Crystal record: Mg2Pt4AlGa3 (C2/c)

Mg2Pt4AlGa3 was modelled from MgPt2Ga2 (Pmmn) by replacing 25% of the Ga by Al in an ordered pattern, then rearranging the Ga and Al atoms into a pattern of space group C2/c.

We optimised the atoms and lattice with plane-wave r2SCAN in VASP, keeping the symmetry. For comparison we relaxed it with PBEsol (VASP) and the machine-learned potential PET-OMAD-S.

Computing times, on virtual CPUs of a shared Intel Xeon server
Method | k-points | One run
r2SCAN (VASP) | 5×5×5 | not given
r2SCAN (GPAW) | 5×5×5 | 41 min on 8 CPUs
PBEsol (VASP) | 5×5×5 | not given
PET-OMAD-S | n/a | under 1 s on 1 CPU
One run is the wall time to compute the 20-atom cell from scratch, at fixed geometry with those k-points, plus any analysis of its bands, orbitals and charges, which differs between methods.

The density of states is a broadened average over interpolated bands, and can be 20% or more from the value at the Fermi level itself. The k-mesh alone can make changes of about 3% in the density of states, so its trend here is hardly resolved.

data_Mg2Pt4AlGa3
_symmetry_space_group_name_H-M 'C2/c'
_symmetry_Int_Tables_number 15
_cell_length_a 8.059
_cell_length_b 19.388
_cell_length_c 5.867
_cell_angle_alpha 90
_cell_angle_beta 133.32
_cell_angle_gamma 90
loop_
_atom_site_label
_atom_site_fract_x
_atom_site_fract_y
_atom_site_fract_z
Mg1 0 0.0935 0.25
Mg2 0 0.592 0.25
Ga1 0 0.2452 0.25
Al1 0 0.7487 0.25
Ga2 0 0.4138 0.25
Ga3 0 0.0895 0.75
Pt1 0.2478 0.0018 0.7485
Pt2 0.2445 0.3259 0.2421

Method | Formation energy (eV/atom) | Volume per atom (Å³) | Bulk modulus (GPa) | Density of states within 0.4 eV of E_F (states/eV per atom)
r2SCAN | −0.791 | 16.67 | n/a | 0.33
PBEsol | −0.717 | 16.55 | n/a | 0.34
PET-OMAD-S | −0.698 | 16.56 | 123 | n/a

It has no band gap in r2SCAN.

At 0 K, PET-OMAD-S finds no imaginary vibration in a supercell of 80 atoms.